Relaxed structures: BaCrS2

In BaCrS2, one Cr atom in 8 was replaced by Al, Fe or Cu. All runs used one cell of 32 atoms, in which the atoms and the lattice relaxed.

BaCrS2 (P4/nmm), spin-polarized, relaxed in r2SCAN+rVV10:
{"group": "P4/nmm", "origin": 2, "cell": {"a": 4.58, "c": 9.1}, "sites": [["Ba", "2c", 0.25, 0.25, 0.8108], ["Cr", "2c", 0.25, 0.25, 0.416], ["S", "2b", 0.25, 0.75, 0.5], ["S", "2c", 0.25, 0.25, 0.1506]]}

Al substituting for Cr in BaCrS2 (P4/nmm), 1 in 8, spin-polarized, relaxed in r2SCAN:
{"group": "I4mm", "cell": {"a": 9.239, "c": 18.267}, "sites": [["Al", "2a", 0, 0, 0.204], ["Ba", "2a", 0, 0, 0.4065], ["Ba", "2a", 0, 0, 0.9038], ["Ba", "4b", 0, 0.5, 0.4067], ["Ba", "8c", 0.2448, 0.2448, 0.5947], ["Cr", "2a", 0, 0, 0.7112], ["Cr", "4b", 0, 0.5, 0.2088], ["Cr", "8c", 0.25, 0.25, 0.2907], ["S", "2a", 0, 0, 0.0816], ["S", "2a", 0, 0, 0.5761], ["S", "4b", 0, 0.5, 0.0755], ["S", "8c", 0.2497, 0.2497, 0.9248], ["S", "8d", 0, 0.2427, 0.2478], ["S", "8d", 0, 0.2508, 0.7507]]}

Al substituting for Cr in BaCrS2 (P4/nmm), 1 in 8, spin-polarized, relaxed in PBEsol:
{"group": "I4mm", "cell": {"a": 9.046, "c": 17.863}, "sites": [["Al", "2a", 0, 0, 0.2041], ["Ba", "2a", 0, 0, 0.4042], ["Ba", "2a", 0, 0, 0.9012], ["Ba", "4b", 0, 0.5, 0.4045], ["Ba", "8c", 0.2457, 0.2457, 0.5964], ["Cr", "2a", 0, 0, 0.7074], ["Cr", "4b", 0, 0.5, 0.2067], ["Cr", "8c", 0.2487, 0.2487, 0.7928], ["S", "2a", 0, 0, 0.0789], ["S", "2a", 0, 0, 0.5754], ["S", "4b", 0, 0.5, 0.0755], ["S", "8c", 0.2495, 0.2495, 0.9247], ["S", "8d", 0, 0.2459, 0.2496], ["S", "8d", 0, 0.2499, 0.7504]]}

Al substituting for Cr in BaCrS2 (P4/nmm), 1 in 8, spin-polarized, relaxed in r2SCAN+rVV10:
{"group": "I4mm", "cell": {"a": 9.195, "c": 18.138}, "sites": [["Al", "2a", 0, 0, 0.2036], ["Ba", "2a", 0, 0, 0.4059], ["Ba", "2a", 0, 0, 0.9033], ["Ba", "4b", 0, 0.5, 0.4059], ["Ba", "8c", 0.2449, 0.2449, 0.5953], ["Cr", "2a", 0, 0, 0.7107], ["Cr", "4b", 0, 0.5, 0.2085], ["Cr", "8c", 0.25, 0.25, 0.7911], ["S", "2a", 0, 0, 0.0807], ["S", "2a", 0, 0, 0.5757], ["S", "4b", 0, 0.5, 0.0751], ["S", "8c", 0.2497, 0.2497, 0.9253], ["S", "8d", 0, 0.2431, 0.2479], ["S", "8d", 0, 0.2508, 0.7507]]}

Fe substituting for Cr in BaCrS2 (P4/nmm), 1 in 8, spin-polarized, relaxed in r2SCAN:
{"group": "I4mm", "cell": {"a": 9.209, "c": 18.266}, "sites": [["Ba", "2a", 0, 0, 0.4035], ["Ba", "2a", 0, 0, 0.9022], ["Ba", "4b", 0, 0.5, 0.408], ["Ba", "8c", 0.2483, 0.2483, 0.5953], ["Cr", "2a", 0, 0, 0.7087], ["Cr", "4b", 0, 0.5, 0.2121], ["Cr", "8c", 0.248, 0.248, 0.2917], ["Fe", "2a", 0, 0, 0.1957], ["S", "2a", 0, 0, 0.0733], ["S", "2a", 0, 0, 0.5757], ["S", "4b", 0, 0.5, 0.0777], ["S", "8c", 0.2499, 0.2499, 0.9246], ["S", "8d", 0, 0.2456, 0.2482], ["S", "8d", 0, 0.2497, 0.7515]]}

Fe substituting for Cr in BaCrS2 (P4/nmm), 1 in 8, spin-polarized, relaxed in PBEsol:
{"group": "I4mm", "cell": {"a": 9.006, "c": 17.821}, "sites": [["Ba", "2a", 0, 0, 0.3993], ["Ba", "2a", 0, 0, 0.9002], ["Ba", "4b", 0, 0.5, 0.4062], ["Ba", "8c", 0.2494, 0.2494, 0.5974], ["Cr", "2a", 0, 0, 0.7058], ["Cr", "4b", 0, 0.5, 0.2106], ["Cr", "8c", 0.2484, 0.2484, 0.2937], ["Fe", "2a", 0, 0, 0.1948], ["S", "2a", 0, 0, 0.0721], ["S", "2a", 0, 0, 0.5749], ["S", "4b", 0, 0.5, 0.0782], ["S", "8c", 0.2497, 0.2497, 0.9245], ["S", "8d", 0, 0.2433, 0.2487], ["S", "8d", 0, 0.2494, 0.7514]]}

Fe substituting for Cr in BaCrS2 (P4/nmm), 1 in 8, spin-polarized, relaxed in r2SCAN+rVV10:
{"group": "I4mm", "cell": {"a": 9.166, "c": 18.133}, "sites": [["Ba", "2a", 0, 0, 0.4027], ["Ba", "2a", 0, 0, 0.9017], ["Ba", "4b", 0, 0.5, 0.4073], ["Ba", "8c", 0.2484, 0.2484, 0.596], ["Cr", "2a", 0, 0, 0.7081], ["Cr", "4b", 0, 0.5, 0.2116], ["Cr", "8c", 0.2482, 0.2482, 0.2921], ["Fe", "2a", 0, 0, 0.1954], ["S", "2a", 0, 0, 0.0726], ["S", "2a", 0, 0, 0.575], ["S", "4b", 0, 0.5, 0.0773], ["S", "8c", 0.2499, 0.2499, 0.9251], ["S", "8d", 0, 0.2455, 0.2484], ["S", "8d", 0, 0.2496, 0.7515]]}

Cu substituting for Cr in BaCrS2 (P4/nmm), 1 in 8, spin-polarized, relaxed in r2SCAN:
{"group": "I4mm", "cell": {"a": 9.193, "c": 18.208}, "sites": [["Ba", "2a", 0, 0, 0.4007], ["Ba", "2a", 0, 0, 0.9039], ["Ba", "4b", 0, 0.5, 0.407], ["Ba", "8c", 0.2476, 0.2476, 0.0947], ["Cr", "2a", 0, 0, 0.7081], ["Cr", "4b", 0, 0.5, 0.2128], ["Cr", "8c", 0.2477, 0.2477, 0.2921], ["Cu", "2a", 0, 0, 0.1941], ["S", "2a", 0, 0, 0.0715], ["S", "2a", 0, 0, 0.5748], ["S", "4b", 0, 0.5, 0.0778], ["S", "8c", 0.2498, 0.2498, 0.923], ["S", "8d", 0, 0.2479, 0.2508], ["S", "8d", 0, 0.2492, 0.7524]]}

Cu substituting for Cr in BaCrS2 (P4/nmm), 1 in 8, spin-polarized, relaxed in PBEsol:
{"group": "I4mm", "cell": {"a": 9.005, "c": 17.803}, "sites": [["Ba", "2a", 0, 0, 0.398], ["Ba", "2a", 0, 0, 0.9021], ["Ba", "4b", 0, 0.5, 0.4051], ["Ba", "8c", 0.2472, 0.2472, 0.0964], ["Cr", "2a", 0, 0, 0.7053], ["Cr", "4b", 0, 0.5, 0.2103], ["Cr", "8c", 0.2493, 0.2493, 0.2936], ["Cu", "2a", 0, 0, 0.1951], ["S", "2a", 0, 0, 0.0708], ["S", "2a", 0, 0, 0.5742], ["S", "4b", 0, 0.5, 0.0779], ["S", "8c", 0.2493, 0.2493, 0.9234], ["S", "8d", 0, 0.2488, 0.7514], ["S", "8d", 0, 0.249, 0.2521]]}

Cu substituting for Cr in BaCrS2 (P4/nmm), 1 in 8, spin-polarized, relaxed in r2SCAN+rVV10:
{"group": "I4mm", "cell": {"a": 9.15, "c": 18.079}, "sites": [["Ba", "2a", 0, 0, 0.4001], ["Ba", "2a", 0, 0, 0.9034], ["Ba", "4b", 0, 0.5, 0.4064], ["Ba", "8c", 0.2476, 0.2476, 0.0953], ["Cr", "2a", 0, 0, 0.7074], ["Cr", "4b", 0, 0.5, 0.2122], ["Cr", "8c", 0.2479, 0.2479, 0.2924], ["Cu", "2a", 0, 0, 0.1943], ["S", "2a", 0, 0, 0.0712], ["S", "2a", 0, 0, 0.5741], ["S", "4b", 0, 0.5, 0.0772], ["S", "8c", 0.2498, 0.2498, 0.9236], ["S", "8d", 0, 0.248, 0.2509], ["S", "8d", 0, 0.2491, 0.7522]]}
